LaInCdTeSe2 (Pm)

This crystal was built from LaInZnTe3 (P21/m) by replacing 66.7% of the Te by Se in an ordered pattern, then replacing Zn by Cd.

How was it computed?
Our DFT code relaxed the cell in r2SCAN, with our DFT code's soft PAW datasets, plane waves to 500 eV, Gaussian smearing of 0.1 eV. That geometry also served for the hybrid HSE06 (our DFT code). A copy was also relaxed with PBEsol (our DFT code).

Computing times, on virtual CPUs of a shared AMD EPYC server
Method | k-points | One run
r2SCAN (our DFT code) | 4×8×4 | 3.1 min on 2 CPUs
r2SCAN (GPAW) | 4×8×4 | not given
PBEsol (our DFT code) | 4×8×4 | 2.4 min on 2 CPUs
r2SCAN+rVV10 (our DFT code) | 4×8×4 | 1.7 min on 2 CPUs
HSE06 (our DFT code) | 2×4×2 | 94 s on 2 CPUs
DD-r2SCANH (VASP) | 2×4×2 | not given
One run is the wall time to compute the 12-atom cell from scratch, at fixed geometry with those k-points, plus any analysis of its bands, orbitals and charges, which differs between methods. One run of DD-r2SCANH (VASP) leaves out the run for its permittivity.

Spin-orbit coupling is left out of the properties listed below, though the crystal holds Te.

Where are the atoms?
The crystal is monoclinic (Pm). Its primitive cell in fractional coordinates:
a, b, c = 9.195, 4.464, 10.203 Å; α, β, γ = 90°, 102.65°, 90°
Cd 0.5827 0.75 0.6107
Cd 0.4171 0.25 0.3944
In 0.6912 0.75 0.1921
In 0.2787 0.25 0.7948
Se 0.058 0.75 0.8557
Se 0.9427 0.25 0.1553
Se 0.2904 0.75 0.4696
Se 0.617 0.75 0.8747
Te 0.7312 0.25 0.5218
Te 0.4014 0.25 0.1153
La 0.1575 0.75 0.1574
La 0.8321 0.25 0.8582

What does the calculation predict?
Property | r2SCAN | HSE06 | PBEsol
Band gap (eV) | 1.44 | 1.77 | 0.97
Formation energy (eV/atom) | −1.155 | n/a | −0.932
Volume per atom (Å³) | 34.06 | n/a | 31.58
Harmonic-mean electron mass (m_e) | 0.330 | n/a | 0.274
Harmonic-mean hole mass (m_e) | 0.65 | n/a | 1.38

In r2SCAN the gap is indirect; the valence edge is mainly In s, Te p and Se p.

What is known of its stability?
At 0 K, the machine-learned potential PET-OMAD-S finds no imaginary vibration in a supercell of 24 atoms.